Orthorhombic Ag2GaAlS4 from first principles

This crystal was built from Ag2GaAlS4 (I-4; itself made from Ag2InAlSe4 by substitution) by rearranging the Al and Ag atoms into a pattern of space group Ama2.

We optimised the atoms and lattice with plane-wave PBEsol, keeping the symmetry. For comparison we relaxed it with the machine-learned potential PET-MAD-S 1.6 and r2SCAN+rVV10.

Computing times, on virtual CPUs of a shared Intel Xeon (Granite Rapids) server
Method | k-points | One run
PBEsol | 4×4×3 | 2.1 min on 1 CPU
r2SCAN+rVV10 | 4×4×3 | 73 s on 1 CPU
PET-MAD-S 1.6 | n/a | under 1 s on 1 CPU
One run is the wall time to compute the 16-atom cell from scratch, at fixed geometry with those k-points, plus any analysis of its bands, orbitals and charges, which differs between methods.

The formation energy's elemental references include the S8 molecule.

The crystal is orthorhombic (Ama2). Its primitive cell in POSCAR format:
Ag2GaAlS4
1.0
-2.8136 2.8136 5.385
2.8136 -2.8136 5.385
5.5455 5.5455 0
Al Ag S Ga
2 4 8 2
Direct
0.0031 0.5031 0.25
0.0031 0.5031 0.75
0.5068 0.0068 0.75
0.5068 0.0068 0.25
0.5149 0.4857 0
0.9857 0.0149 0.5
0.3541 0.387 0.2664
0.887 0.8541 0.7664
0.887 0.8541 0.2336
0.3541 0.387 0.7336
0.9083 0.3468 0
0.3699 0.8775 0.5
0.8468 0.4083 0.5
0.3775 0.8699 0
0.0392 0.9556 0
0.4556 0.5392 0.5

Property | Method and value
Band gap (eV) | PBEsol gives 0.10, r2SCAN+rVV10 gives 0.61
Formation energy (eV/atom) | PBEsol gives −0.561, PET-MAD-S 1.6 gives −0.691, r2SCAN+rVV10 gives −0.716
Volume per atom (Å³) | PBEsol gives 21.01, PET-MAD-S 1.6 gives 21.57, r2SCAN+rVV10 gives 21.19
Harmonic-mean electron mass (m_e) | r2SCAN+rVV10 gives 0.230

The PBEsol gap is so narrow that the bands may be crossed or inverted.

At 0 K, PBEsol finds a vibration that is very soft or unstable. In PBEsol another ordering, of space group C2, lies 87 meV/atom lower.